Relaxed structures: PbFI

One point defect at a time was put into a sheet of strained PbFI: I vacancy; Pb-on-I antisite. The perfect cell has 24 atoms. Its lattice was held, and the atoms relaxed.

A sheet of PbFI, under +1.5% of biaxial strain in its plane, relaxed in PBE (GPAW):
24
Lattice="8.5584 0 0 0 8.5584 0 0 0 19.0492" pbc="T T F"
I 2.14 0 6.464
I 6.419 0 6.464
I 2.14 4.279 6.464
I 6.419 4.279 6.464
Pb 0 2.14 8.063
Pb 4.279 2.14 8.063
Pb 0 6.419 8.063
Pb 4.279 6.419 8.063
F 0 0 9.525
F 4.279 0 9.525
F 2.14 2.14 9.525
F 6.419 2.14 9.525
F 0 4.279 9.525
F 4.279 4.279 9.525
F 2.14 6.419 9.525
F 6.419 6.419 9.525
Pb 2.14 0 10.986
Pb 6.419 0 10.986
Pb 2.14 4.279 10.986
Pb 6.419 4.279 10.986
I 0 2.14 12.585
I 4.279 2.14 12.585
I 0 6.419 12.585
I 4.279 6.419 12.585

A neutral I vacancy in a sheet of PbFI, under +1.5% of biaxial strain in its plane, 24-atom cell, relaxed in PBE (GPAW):
23
Lattice="8.5584 0 0 0 8.5584 0 0 0 19.0492" pbc="T T F"
I 2.144 4.284 6.478
I 6.414 4.284 6.478
I 2.144 8.554 6.478
I 6.414 8.554 6.478
Pb 4.279 6.419 7.905
Pb 0 2.14 8.106
Pb 4.279 2.14 8.058
Pb 0 6.419 8.058
F 4.279 0.022 9.541
F 4.279 4.257 9.541
F 2.118 6.419 9.541
F 6.441 6.419 9.541
F 0 0.073 9.576
F 2.067 2.14 9.576
F 6.492 2.14 9.576
F 0 4.206 9.576
Pb 2.201 4.341 10.924
Pb 6.357 4.341 10.924
Pb 2.201 8.497 10.924
Pb 6.357 8.497 10.924
I 4.279 2.14 12.592
I 0 6.419 12.592
I 4.279 6.419 12.614
